Relaxed structures: Zr2Ti3Ge4

Hydrostatic pressure was applied to Zr2Ti3Ge4. The atoms and the lattice relaxed at each pressure.

Zr2Ti3Ge4 (P21/c), at 2 GPa, relaxed in r2SCAN (VASP):
{"group": "P2_1/c", "cell": {"a": 6.917, "b": 6.902, "c": 6.747, "beta": 109.82}, "sites": [["Ge", "4e", 0.0068, 0.632, 0.1359], ["Ge", "4e", 0.4192, 0.0387, 0.1504], ["Ti", "2a", 0, 0, 0], ["Ti", "4e", 0.2496, 0.1728, 0.7548], ["Zr", "4e", 0.3109, 0.672, 0.9411]]}

Zr2Ti3Ge4 (P21/c), at 2 GPa, relaxed in PBEsol (GPAW):
{"group": "P2_1/c", "cell": {"a": 6.858, "b": 6.846, "c": 6.698, "beta": 109.83}, "sites": [["Ge", "4e", 0.0078, 0.6328, 0.1366], ["Ge", "4e", 0.4186, 0.0384, 0.1499], ["Ti", "2a", 0, 0, 0], ["Ti", "4e", 0.2495, 0.1727, 0.7547], ["Zr", "4e", 0.3112, 0.6713, 0.9413]]}

Zr2Ti3Ge4 (P21/c), at 4 GPa, relaxed in r2SCAN (VASP):
{"group": "P2_1/c", "cell": {"a": 6.886, "b": 6.873, "c": 6.718, "beta": 109.81}, "sites": [["Ge", "4e", 0.007, 0.6319, 0.1358], ["Ge", "4e", 0.4192, 0.0387, 0.15], ["Ti", "2a", 0, 0, 0], ["Ti", "4e", 0.2496, 0.173, 0.7547], ["Zr", "4e", 0.3111, 0.6717, 0.941]]}

Zr2Ti3Ge4 (P21/c), at 4 GPa, relaxed in PBEsol (GPAW):
{"group": "P2_1/c", "cell": {"a": 6.829, "b": 6.818, "c": 6.671, "beta": 109.82}, "sites": [["Ge", "4e", 0.0079, 0.6328, 0.1365], ["Ge", "4e", 0.4187, 0.0385, 0.1497], ["Ti", "2a", 0, 0, 0], ["Ti", "4e", 0.2496, 0.1728, 0.7546], ["Zr", "4e", 0.3114, 0.6711, 0.9413]]}

Zr2Ti3Ge4 (P21/c), at 8 GPa, relaxed in r2SCAN (VASP):
{"group": "P2_1/c", "cell": {"a": 6.829, "b": 6.818, "c": 6.666, "beta": 109.79}, "sites": [["Ge", "4e", 0.0072, 0.6319, 0.1358], ["Ge", "4e", 0.4194, 0.0387, 0.1495], ["Ti", "2a", 0, 0, 0], ["Ti", "4e", 0.2497, 0.1732, 0.7546], ["Zr", "4e", 0.3115, 0.6712, 0.9409]]}

Zr2Ti3Ge4 (P21/c), at 8 GPa, relaxed in PBEsol (GPAW):
{"group": "P2_1/c", "cell": {"a": 6.773, "b": 6.764, "c": 6.62, "beta": 109.81}, "sites": [["Ge", "4e", 0.008, 0.6328, 0.1365], ["Ge", "4e", 0.4188, 0.0386, 0.1493], ["Ti", "2a", 0, 0, 0], ["Ti", "4e", 0.2497, 0.1729, 0.7545], ["Zr", "4e", 0.3118, 0.6707, 0.9412]]}
